Orthorhombic NaYBi4 from first principles

This crystal was derived from NaYSb4 (Pm; itself made from CaSb2 by substitution) by replacing Sb by Bi.

VASP relaxed the cell in PBEsol, with PBE PAW potentials (Na_pv, Y_sv, Bi_d), a 450 eV cutoff, Gaussian smearing of 0.1 eV. A copy was also relaxed with the machine-learned potential SevenNet-l3i5.

Computing times, on virtual CPUs of a shared server
Method | k-points | One run
PBEsol (VASP) | 9×9×9 | 2.7 min on 4 CPUs
r2SCAN (VASP) | 9×9×9 | 9 min on 4 CPUs
SevenNet-l3i5 | n/a | under 1 s on 1 CPU
One run is the wall time to compute the 6-atom cell from scratch, at fixed geometry with those k-points, plus any analysis of its bands, orbitals and charges, which differs between methods.

The density of states is a broadened average over interpolated bands, and can be 20% or more from the value at the Fermi level itself.

Orthorhombic, Amm2 (No. 38), with a = 4.535 Å, b = 4.631 Å, c = 16.632 Å
Na 2a (0, 0, 0.0977)
Y 2b (1/2, 0, 0.9031)
Bi 2a (0, 0, 0.7491), 2b (1/2, 0, 0.2593), 2a (0, 0, 0.4296), 2b (1/2, 0, 0.5613)

Method | Formation energy (eV/atom) | Volume per atom (Å³) | Bulk modulus (GPa) | Density of states at E_F (states/eV per atom)
PBEsol | −0.414 | 29.11 | n/a | 0.43
SevenNet-l3i5 | −0.350 | 30.80 | 34 | n/a

It has no band gap in PBEsol, and the states at the Fermi level are mainly Bi p and Y d. With 12×12×12 k-points in place of 9×9×9, PBEsol gives a density of states at E_F of 0.37 states/eV per atom.

At 0 K, SevenNet-l3i5 finds a vibration that is very soft or unstable.